Relaxed structures: Sr4MgZn3

In Sr4MgZn3, one Sr atom in 16 (next to 2 Mg and 5 Zn) was replaced by Y, La or Hf. All runs used one cell of 32 atoms, in which the atoms and the lattice relaxed.

Sr4MgZn3 (Pmm2), relaxed in HSE03:
{"group": "Pmm2", "cell": {"a": 4.678, "b": 4.787, "c": 12.335}, "sites": [["Mg", "1b", 0, 0.5, 0.3076], ["Sr", "1a", 0, 0, 0.7241], ["Sr", "1b", 0, 0.5, 0.0006], ["Sr", "1c", 0.5, 0, 0.2142], ["Sr", "1d", 0.5, 0.5, 0.5201], ["Zn", "1a", 0, 0, 0.432], ["Zn", "1c", 0.5, 0, 0.9188], ["Zn", "1d", 0.5, 0.5, 0.8081]]}

Sr4MgZn3 (Pmm2), relaxed in HSE06:
{"group": "Pmm2", "cell": {"a": 4.681, "b": 4.789, "c": 12.333}, "sites": [["Mg", "1a", 0, 0, 0.3079], ["Sr", "1a", 0, 0, 0.0007], ["Sr", "1b", 0, 0.5, 0.724], ["Sr", "1c", 0.5, 0, 0.52], ["Sr", "1d", 0.5, 0.5, 0.2146], ["Zn", "1b", 0, 0.5, 0.4316], ["Zn", "1c", 0.5, 0, 0.8084], ["Zn", "1d", 0.5, 0.5, 0.9184]]}

Y substituting for Sr (next to 2 Mg and 5 Zn) in Sr4MgZn3 (Pmm2), 1 in 16, relaxed in r2SCAN:
{"group": "Fmm2", "cell": {"a": 9.502, "b": 17.245, "c": 25.282}, "sites": [["Mg", "8c", 0, 0.0961, 0.9674], ["Mg", "8c", 0, 0.1015, 0.4643], ["Sr", "4a", 0, 0, 0.3475], ["Sr", "8b", 0.25, 0.25, 0.0105], ["Sr", "8c", 0, 0.1287, 0.6291], ["Sr", "8c", 0, 0.1308, 0.1261], ["Sr", "8c", 0, 0.244, 0.8707], ["Sr", "8d", 0.2459, 0, 0.5353], ["Sr", "16e", 0.2466, 0.1271, 0.7634], ["Y", "4a", 0, 0, 0.8528], ["Zn", "4a", 0, 0, 0.2158], ["Zn", "4a", 0, 0, 0.7245], ["Zn", "8b", 0.25, 0.25, 0.1662], ["Zn", "8c", 0, 0.248, 0.2266], ["Zn", "8d", 0.2498, 0, 0.1706], ["Zn", "16e", 0.2409, 0.0895, 0.9053]]}

Y substituting for Sr (next to 2 Mg and 5 Zn) in Sr4MgZn3 (Pmm2), 1 in 16, relaxed in PBEsol:
{"group": "Fmm2", "cell": {"a": 9.427, "b": 16.831, "c": 24.919}, "sites": [["Mg", "8c", 0, 0.0972, 0.968], ["Mg", "8c", 0, 0.1014, 0.4653], ["Sr", "4a", 0, 0, 0.3471], ["Sr", "8b", 0.25, 0.25, 0.0108], ["Sr", "8c", 0, 0.1285, 0.6282], ["Sr", "8c", 0, 0.1302, 0.1255], ["Sr", "8c", 0, 0.245, 0.8701], ["Sr", "8d", 0.2464, 0, 0.5358], ["Sr", "16e", 0.2461, 0.1267, 0.7639], ["Y", "4a", 0, 0, 0.8521], ["Zn", "4a", 0, 0, 0.2168], ["Zn", "4a", 0, 0, 0.7245], ["Zn", "8b", 0.25, 0.25, 0.1654], ["Zn", "8c", 0, 0.2476, 0.2268], ["Zn", "8d", 0.2495, 0, 0.6696], ["Zn", "16e", 0.2412, 0.0871, 0.9054]]}

Y substituting for Sr (next to 2 Mg and 5 Zn) in Sr4MgZn3 (Pmm2), 1 in 16, relaxed in HSE06:
{"group": "Fmm2", "cell": {"a": 9.533, "b": 17.409, "c": 25.881}, "sites": [["Mg", "8c", 0, 0.0976, 0.9678], ["Mg", "8c", 0, 0.1049, 0.4651], ["Sr", "4a", 0, 0, 0.3507], ["Sr", "8b", 0.25, 0.25, 0.0116], ["Sr", "8c", 0, 0.1284, 0.6275], ["Sr", "8c", 0, 0.129, 0.1245], ["Sr", "8c", 0, 0.2446, 0.8707], ["Sr", "8d", 0.2443, 0, 0.5325], ["Sr", "16e", 0.2451, 0.1262, 0.7645], ["Y", "4a", 0, 0, 0.8556], ["Zn", "4a", 0, 0, 0.2174], ["Zn", "4a", 0, 0, 0.7252], ["Zn", "8b", 0.25, 0.25, 0.1667], ["Zn", "8c", 0, 0.247, 0.2251], ["Zn", "8d", 0.2492, 0, 0.6691], ["Zn", "16e", 0.2404, 0.094, 0.9053]]}

La substituting for Sr (next to 2 Mg and 5 Zn) in Sr4MgZn3 (Pmm2), 1 in 16, relaxed in r2SCAN:
{"group": "Fmm2", "cell": {"a": 9.432, "b": 18.682, "c": 23.996}, "sites": [["La", "4a", 0, 0, 0.8635], ["Mg", "8c", 0, 0.1209, 0.9698], ["Mg", "8c", 0, 0.1255, 0.468], ["Sr", "4a", 0, 0, 0.3627], ["Sr", "8b", 0.25, 0.25, 0.0172], ["Sr", "8c", 0, 0.1247, 0.6267], ["Sr", "8c", 0, 0.1263, 0.1258], ["Sr", "8c", 0, 0.2474, 0.8643], ["Sr", "8d", 0.2475, 0, 0.5191], ["Sr", "16e", 0.2498, 0.1242, 0.7637], ["Zn", "4a", 0, 0, 0.2188], ["Zn", "4a", 0, 0, 0.7244], ["Zn", "8b", 0.25, 0.25, 0.1687], ["Zn", "8c", 0, 0.2499, 0.2209], ["Zn", "8d", 0.2493, 0, 0.668], ["Zn", "16e", 0.2462, 0.1179, 0.9069]]}

La substituting for Sr (next to 2 Mg and 5 Zn) in Sr4MgZn3 (Pmm2), 1 in 16, relaxed in PBEsol:
{"group": "Fmm2", "cell": {"a": 9.311, "b": 18.001, "c": 24.054}, "sites": [["La", "4a", 0, 0, 0.8599], ["Mg", "8c", 0, 0.1167, 0.9704], ["Mg", "8c", 0, 0.1226, 0.4687], ["Sr", "4a", 0, 0, 0.3607], ["Sr", "8b", 0.25, 0.25, 0.0169], ["Sr", "8c", 0, 0.1257, 0.6267], ["Sr", "8c", 0, 0.1265, 0.1257], ["Sr", "8c", 0, 0.247, 0.8652], ["Sr", "8d", 0.246, 0, 0.5229], ["Sr", "16e", 0.2497, 0.125, 0.7635], ["Zn", "4a", 0, 0, 0.2197], ["Zn", "4a", 0, 0, 0.7242], ["Zn", "8b", 0.25, 0.25, 0.1668], ["Zn", "8c", 0, 0.2498, 0.2222], ["Zn", "8d", 0.2488, 0, 0.6675], ["Zn", "16e", 0.2453, 0.1151, 0.9061]]}

La substituting for Sr (next to 2 Mg and 5 Zn) in Sr4MgZn3 (Pmm2), 1 in 16, relaxed in HSE06:
{"group": "Fmm2", "cell": {"a": 9.562, "b": 18.428, "c": 24.814}, "sites": [["La", "4a", 0, 0, 0.8637], ["Mg", "8c", 0, 0.1189, 0.9705], ["Mg", "8c", 0, 0.1246, 0.4687], ["Sr", "4a", 0, 0, 0.363], ["Sr", "8b", 0.25, 0.25, 0.0167], ["Sr", "8c", 0, 0.1255, 0.6256], ["Sr", "8c", 0, 0.1264, 0.1245], ["Sr", "8c", 0, 0.2471, 0.8657], ["Sr", "8d", 0.246, 0, 0.5198], ["Sr", "16e", 0.2493, 0.1241, 0.7639], ["Zn", "4a", 0, 0, 0.2199], ["Zn", "4a", 0, 0, 0.7253], ["Zn", "8b", 0.25, 0.25, 0.167], ["Zn", "8c", 0, 0.2493, 0.2224], ["Zn", "8d", 0.2487, 0, 0.666], ["Zn", "16e", 0.2456, 0.1158, 0.9069]]}

Hf substituting for Sr (next to 2 Mg and 5 Zn) in Sr4MgZn3 (Pmm2), 1 in 16, relaxed in r2SCAN:
{"group": "Fmm2", "cell": {"a": 9.446, "b": 17.155, "c": 25.173}, "sites": [["Hf", "4a", 0, 0, 0.8554], ["Mg", "8c", 0, 0.0931, 0.9662], ["Mg", "8c", 0, 0.1043, 0.4596], ["Sr", "4a", 0, 0, 0.346], ["Sr", "8b", 0.25, 0.25, 0.0114], ["Sr", "8c", 0, 0.1263, 0.6319], ["Sr", "8c", 0, 0.1304, 0.1253], ["Sr", "8c", 0, 0.2371, 0.8701], ["Sr", "8d", 0.2399, 0, 0.5334], ["Sr", "16e", 0.2433, 0.1247, 0.7661], ["Zn", "4a", 0, 0, 0.2163], ["Zn", "4a", 0, 0, 0.7344], ["Zn", "8b", 0.25, 0.25, 0.1687], ["Zn", "8c", 0, 0.246, 0.2279], ["Zn", "8d", 0.2482, 0, 0.1702], ["Zn", "16e", 0.2304, 0.0821, 0.9009]]}

Hf substituting for Sr (next to 2 Mg and 5 Zn) in Sr4MgZn3 (Pmm2), 1 in 16, relaxed in PBEsol:
{"group": "Fmm2", "cell": {"a": 9.365, "b": 16.805, "c": 24.734}, "sites": [["Hf", "4a", 0, 0, 0.8544], ["Mg", "8c", 0, 0.0947, 0.9669], ["Mg", "8c", 0, 0.1039, 0.4611], ["Sr", "4a", 0, 0, 0.3462], ["Sr", "8b", 0.25, 0.25, 0.0115], ["Sr", "8c", 0, 0.1269, 0.6305], ["Sr", "8c", 0, 0.1299, 0.1249], ["Sr", "8c", 0, 0.2394, 0.8696], ["Sr", "8d", 0.2413, 0, 0.5341], ["Sr", "16e", 0.2429, 0.1246, 0.7665], ["Zn", "4a", 0, 0, 0.217], ["Zn", "4a", 0, 0, 0.7329], ["Zn", "8b", 0.25, 0.25, 0.1677], ["Zn", "8c", 0, 0.2457, 0.228], ["Zn", "8d", 0.2495, 0, 0.6698], ["Zn", "16e", 0.2314, 0.0825, 0.901]]}

Hf substituting for Sr (next to 2 Mg and 5 Zn) in Sr4MgZn3 (Pmm2), 1 in 16, relaxed in HSE03:
{"group": "Fmm2", "cell": {"a": 9.545, "b": 17.269, "c": 25.552}, "sites": [["Hf", "4a", 0, 0, 0.8567], ["Mg", "8c", 0, 0.0934, 0.9667], ["Mg", "8c", 0, 0.1068, 0.461], ["Sr", "4a", 0, 0, 0.3488], ["Sr", "8b", 0.25, 0.25, 0.0119], ["Sr", "8c", 0, 0.1268, 0.63], ["Sr", "8c", 0, 0.1287, 0.1239], ["Sr", "8c", 0, 0.2386, 0.8704], ["Sr", "8d", 0.2385, 0, 0.5317], ["Sr", "16e", 0.2417, 0.1242, 0.7669], ["Zn", "4a", 0, 0, 0.2178], ["Zn", "4a", 0, 0, 0.7341], ["Zn", "8b", 0.25, 0.25, 0.1678], ["Zn", "8c", 0, 0.2449, 0.2276], ["Zn", "8d", 0.2497, 0, 0.1688], ["Zn", "16e", 0.23, 0.0844, 0.9011]]}

Hf substituting for Sr (next to 2 Mg and 5 Zn) in Sr4MgZn3 (Pmm2), 1 in 16, relaxed in HSE06:
{"group": "Fmm2", "cell": {"a": 9.539, "b": 17.225, "c": 25.616}, "sites": [["Hf", "4a", 0, 0, 0.8568], ["Mg", "8c", 0, 0.093, 0.9663], ["Mg", "8c", 0, 0.1058, 0.4608], ["Sr", "4a", 0, 0, 0.3482], ["Sr", "8b", 0.25, 0.25, 0.012], ["Sr", "8c", 0, 0.1268, 0.6301], ["Sr", "8c", 0, 0.1289, 0.1239], ["Sr", "8c", 0, 0.2387, 0.8707], ["Sr", "8d", 0.2388, 0, 0.5319], ["Sr", "16e", 0.241, 0.1243, 0.7669], ["Zn", "4a", 0, 0, 0.2175], ["Zn", "4a", 0, 0, 0.7338], ["Zn", "8b", 0.25, 0.25, 0.1679], ["Zn", "8c", 0, 0.2445, 0.2276], ["Zn", "8d", 0.2495, 0, 0.1691], ["Zn", "16e", 0.23, 0.084, 0.901]]}
